Computed properties of Y2Sc6SbAs7 (Imm2)

Y2Sc6SbAs7 was derived from YSc3Sb4 (Cmmm) by replacing 87.5% of the Sb by As in an ordered pattern.

How was it computed?
The geometry is from r2SCAN (VASP, 450 eV cutoff) under symmetry constraints. Values from PBEsol (VASP) and the machine-learned potential SevenNet-l3i5 follow a separate relaxation.

Computing times, on virtual CPUs of a shared Intel Xeon server
Method | k-points | One run
r2SCAN (VASP) | 5×5×5 | not given
r2SCAN (GPAW) | 5×5×5 | 1.8 h on 8 CPUs
PBEsol (VASP) | 5×5×5 | not given
TM (VASP) | 5×5×5 | not given
HSE06 (VASP) | 3×3×3 | not given
SevenNet-l3i5 | n/a | under 1 s on 1 CPU
One run is the wall time to compute the 16-atom cell from scratch, at fixed geometry with those k-points, plus any analysis of its bands, orbitals and charges, which differs between methods.

Where are the atoms?
The crystal is orthorhombic (Imm2). Its primitive cell in extended XYZ format, in Å:
16
Lattice="0 0 7.9701 3.9811 -5.6153 3.985 3.9811 5.6153 3.985" pbc="T T T"
Sc 4.032 0 8.035
Sc 4.032 0 11.89
Sc 5.972 -2.807 5.978
Sc 5.957 -2.743 9.963
Sc 5.972 2.807 5.978
Sc 5.957 2.743 9.963
Y 7.917 0 8.004
Y 7.917 0 11.921
As 2.063 0 9.963
As 5.902 0 9.963
As 5.89 0 5.978
As 3.979 -2.752 7.97
As 3.979 -2.752 3.985
As 3.979 2.752 7.97
As 3.979 2.752 3.985
Sb 2.096 0 5.978

Y has 5 As at 2.81 to 2.88 and 1 Sb at 2.95 Å.

What does the calculation predict?
Property | r2SCAN | PBEsol | SevenNet-l3i5
Formation energy (eV/atom) | −1.569 | −1.364 | −1.331
Volume per atom (Å³) | 22.27 | 21.43 | 22.41
Bulk modulus (GPa) | n/a | n/a | 77

It has no band gap in r2SCAN.

What is known of its stability?
At 0 K, SevenNet-l3i5 finds no imaginary vibration at the zone centre. Its r2SCAN energy of mixing from YSc3Sb4 and YSc3As4 in the Cmmm structure is +23 meV/atom.